Relaxed structures: La2FeAlO6

In La2FeAlO6, one Fe atom in 4 was replaced by Zn, Ru or Cd. All runs used one cell of 40 atoms, in which the atoms and the lattice relaxed.

La2FeAlO6 (I4/m), spin-polarized, not the ground state, relaxed in r2SCAN:
{"group": "I4/m", "cell": {"a": 5.44, "c": 7.781}, "sites": [["Al", "2a", 0, 0, 0], ["Fe", "2b", 0, 0, 0.5], ["La", "4d", 0, 0.5, 0.25], ["O", "4e", 0, 0, 0.2435], ["O", "8h", 0.197, 0.7108, 0]]}

La2FeAlO6 (I4/m), spin-polarized, not the ground state, relaxed in r2SCAN+rVV10:
{"group": "I4/m", "cell": {"a": 5.425, "c": 7.764}, "sites": [["Al", "2a", 0, 0, 0], ["Fe", "2b", 0, 0, 0.5], ["La", "4d", 0, 0.5, 0.25], ["O", "4e", 0, 0, 0.2435], ["O", "8h", 0.1977, 0.7115, 0]]}

Zn substituting for Fe in La2FeAlO6 (I4/m), 1 in 4, spin-polarized, not the ground state, relaxed in r2SCAN:
{"group": "I4/m", "cell": {"a": 7.708, "c": 15.481}, "sites": [["Al", "4c", 0, 0.5, 0], ["Al", "4e", 0, 0, 0.2514], ["Fe", "2b", 0, 0, 0.5], ["Fe", "4d", 0, 0.5, 0.25], ["La", "16i", 0.2451, 0.754, 0.124], ["O", "4e", 0, 0, 0.1322], ["O", "4e", 0, 0, 0.3811], ["O", "8g", 0, 0.5, 0.1224], ["O", "8h", 0.0459, 0.2636, 0], ["O", "8h", 0.0494, 0.2528, 0.5], ["O", "16i", 0.0432, 0.758, 0.2546], ["Zn", "2a", 0, 0, 0]]}

Zn substituting for Fe in La2FeAlO6 (I4/m), 1 in 4, spin-polarized, not the ground state, relaxed in PBEsol:
{"group": "I4/m", "cell": {"a": 7.668, "c": 15.417}, "sites": [["Al", "4c", 0, 0.5, 0], ["Al", "4e", 0, 0, 0.2521], ["Fe", "2b", 0, 0, 0.5], ["Fe", "4d", 0, 0.5, 0.25], ["La", "16i", 0.2447, 0.7535, 0.1241], ["O", "4e", 0, 0, 0.1322], ["O", "4e", 0, 0, 0.3805], ["O", "8g", 0, 0.5, 0.1228], ["O", "8h", 0.0494, 0.2629, 0], ["O", "8h", 0.0523, 0.2533, 0.5], ["O", "16i", 0.047, 0.7574, 0.2547], ["Zn", "2a", 0, 0, 0]]}

Zn substituting for Fe in La2FeAlO6 (I4/m), 1 in 4, spin-polarized, not the ground state, relaxed in r2SCAN+rVV10:
{"group": "I4/m", "cell": {"a": 7.683, "c": 15.445}, "sites": [["Al", "4c", 0, 0.5, 0], ["Al", "4e", 0, 0, 0.2515], ["Fe", "2b", 0, 0, 0.5], ["Fe", "4d", 0, 0.5, 0.25], ["La", "16i", 0.245, 0.754, 0.124], ["O", "4e", 0, 0, 0.1322], ["O", "4e", 0, 0, 0.381], ["O", "8g", 0, 0.5, 0.1224], ["O", "8h", 0.045, 0.2632, 0], ["O", "8h", 0.0484, 0.2528, 0.5], ["O", "16i", 0.0425, 0.7578, 0.2546], ["Zn", "2a", 0, 0, 0]]}

Ru substituting for Fe in La2FeAlO6 (I4/m), 1 in 4, spin-polarized, not the ground state, relaxed in r2SCAN:
{"group": "I4/m", "cell": {"a": 7.71, "c": 15.564}, "sites": [["Al", "4c", 0, 0.5, 0], ["Al", "4e", 0, 0, 0.2508], ["Fe", "2b", 0, 0, 0.5], ["Fe", "4d", 0, 0.5, 0.25], ["La", "16i", 0.249, 0.2497, 0.3748], ["O", "4e", 0, 0, 0.1286], ["O", "4e", 0, 0, 0.372], ["O", "8g", 0, 0.5, 0.1216], ["O", "8h", 0.0471, 0.2572, 0.5], ["O", "8h", 0.052, 0.2598, 0], ["O", "16i", 0.0449, 0.7575, 0.2501], ["Ru", "2a", 0, 0, 0]]}

Ru substituting for Fe in La2FeAlO6 (I4/m), 1 in 4, spin-polarized, not the ground state, relaxed in PBEsol (doubtful):
{"group": "I4/m", "cell": {"a": 7.593, "c": 15.377}, "sites": [["Al", "4c", 0, 0.5, 0], ["Al", "4e", 0, 0, 0.2503], ["Fe", "2b", 0, 0, 0.5], ["Fe", "4d", 0, 0.5, 0.25], ["La", "16i", 0.2481, 0.2497, 0.373], ["O", "4e", 0, 0, 0.1294], ["O", "4e", 0, 0, 0.3707], ["O", "8g", 0, 0.5, 0.1256], ["O", "8h", 0.0484, 0.2587, 0.5], ["O", "8h", 0.054, 0.2595, 0], ["O", "16i", 0.0313, 0.7508, 0.2502], ["Ru", "2a", 0, 0, 0]]}

Ru substituting for Fe in La2FeAlO6 (I4/m), 1 in 4, spin-polarized, not the ground state, relaxed in r2SCAN+rVV10:
{"group": "I4/m", "cell": {"a": 7.685, "c": 15.532}, "sites": [["Al", "4c", 0, 0.5, 0], ["Al", "4e", 0, 0, 0.2508], ["Fe", "2b", 0, 0, 0.5], ["Fe", "4d", 0, 0.5, 0.25], ["La", "16i", 0.249, 0.2497, 0.3748], ["O", "4e", 0, 0, 0.1286], ["O", "4e", 0, 0, 0.372], ["O", "8g", 0, 0.5, 0.1216], ["O", "8h", 0.0465, 0.2572, 0.5], ["O", "8h", 0.0514, 0.2598, 0], ["O", "16i", 0.0441, 0.7574, 0.2501], ["Ru", "2a", 0, 0, 0]]}

Cd substituting for Fe in La2FeAlO6 (I4/m), 1 in 4, spin-polarized, not the ground state, relaxed in r2SCAN:
{"group": "I4/m", "cell": {"a": 7.764, "c": 15.616}, "sites": [["Al", "4c", 0, 0.5, 0], ["Al", "4e", 0, 0, 0.2538], ["Cd", "2a", 0, 0, 0], ["Fe", "2b", 0, 0, 0.5], ["Fe", "4d", 0, 0.5, 0.25], ["La", "16i", 0.2473, 0.7517, 0.1254], ["O", "4e", 0, 0, 0.1383], ["O", "4e", 0, 0, 0.3818], ["O", "8g", 0, 0.5, 0.1229], ["O", "8h", 0.0592, 0.2512, 0.5], ["O", "8h", 0.0595, 0.2745, 0], ["O", "16i", 0.042, 0.7575, 0.2571]]}

Cd substituting for Fe in La2FeAlO6 (I4/m), 1 in 4, spin-polarized, not the ground state, relaxed in PBEsol:
{"group": "I4/m", "cell": {"a": 7.725, "c": 15.544}, "sites": [["Al", "4c", 0, 0.5, 0], ["Al", "4e", 0, 0, 0.2545], ["Cd", "2a", 0, 0, 0], ["Fe", "2b", 0, 0, 0.5], ["Fe", "4d", 0, 0.5, 0.25], ["La", "16i", 0.2467, 0.7509, 0.1255], ["O", "4e", 0, 0, 0.1382], ["O", "4e", 0, 0, 0.3809], ["O", "8g", 0, 0.5, 0.1235], ["O", "8h", 0.061, 0.2522, 0.5], ["O", "8h", 0.063, 0.2738, 0], ["O", "16i", 0.046, 0.7568, 0.2569]]}

Cd substituting for Fe in La2FeAlO6 (I4/m), 1 in 4, spin-polarized, not the ground state, relaxed in r2SCAN+rVV10:
{"group": "I4/m", "cell": {"a": 7.738, "c": 15.581}, "sites": [["Al", "4c", 0, 0.5, 0], ["Al", "4e", 0, 0, 0.254], ["Cd", "2a", 0, 0, 0], ["Fe", "2b", 0, 0, 0.5], ["Fe", "4d", 0, 0.5, 0.25], ["La", "16i", 0.247, 0.7517, 0.1255], ["O", "4e", 0, 0, 0.1383], ["O", "4e", 0, 0, 0.3817], ["O", "8g", 0, 0.5, 0.1229], ["O", "8h", 0.0586, 0.2513, 0.5], ["O", "8h", 0.059, 0.2742, 0], ["O", "16i", 0.0413, 0.7573, 0.257]]}
